Cubic Ta3PtN from first principles

Ta3PtN was built from V3PtN (Pm-3m) by replacing V by Ta.

How was it computed?
r2SCAN: meta-GGA DFT (our DFT code), gave the structure
HSE06: hybrid DFT (our DFT code), relaxed for itself
PBEsol: plane-wave DFT (our DFT code), relaxed for itself
SevenNet-0: machine-learned potential, relaxed for itself

Computing times, on virtual CPUs of a shared AMD EPYC server
Method | k-points | One run
r2SCAN (our DFT code) | 10×10×10 | 25 s on 1 CPU
r2SCAN (VASP) | 10×10×10 | not given
PBEsol (our DFT code) | 10×10×10 | 16 s on 1 CPU
revTPSS (VASP) | 10×10×10 | not given
HSE06 (our DFT code) | 8×8×8 | 28 s on 4 CPUs
SevenNet-0 | n/a | under 1 s on 1 CPU
One run is the wall time to compute the 5-atom cell from scratch, at fixed geometry with those k-points, plus any analysis of its bands, orbitals and charges, which differs between methods.

A machine-learned potential finds that this structure, once disturbed, distorts and gains at least 56 meV per atom. HSE06 tends to make a metal's bands too wide and its moments too large, so a GGA is often nearer to measurement. The density of states is a broadened average over interpolated bands, and can be 20% or more from the value at the Fermi level itself.

Where are the atoms?
The crystal is cubic (Pm-3m). Its primitive cell in fractional coordinates:
a, b, c = 4.196, 4.196, 4.196 Å; α, β, γ = 90°, 90°, 90°
N 0.5 0.5 0.5
Ta 0 0.5 0.5
Ta 0.5 0 0.5
Ta 0.5 0.5 0
Pt 0 0 0

What does the calculation predict?
Property | Method and value
Formation energy (eV/atom) | r2SCAN gives −0.728, HSE06 gives −0.757, PBEsol gives −0.760, SevenNet-0 gives −0.737
Volume per atom (Å³) | r2SCAN gives 14.78, HSE06 gives 14.71, PBEsol gives 14.57, SevenNet-0 gives 15.08
Bulk modulus (GPa) | HSE06 gives 280, PBEsol gives 280, SevenNet-0 gives 254
Density of states at E_F (states/eV per atom) | r2SCAN gives 0.70, HSE06 gives 0.55, PBEsol gives 0.72
Shear modulus (GPa) | HSE06 gives 75, PBEsol gives 103, SevenNet-0 gives 70
Debye temperature from elasticity (K) | HSE06 gives 288, PBEsol gives 336, SevenNet-0 gives 279

It has no band gap in r2SCAN, and the states at the Fermi level are mainly Ta d. It has none in HSE06 either.

What is known of its stability?
At 0 K, r2SCAN finds no imaginary vibration at the zone centre, though SevenNet-0 finds it unstable, with imaginary vibration in a supercell of 40 atoms (down to 53i cm⁻¹).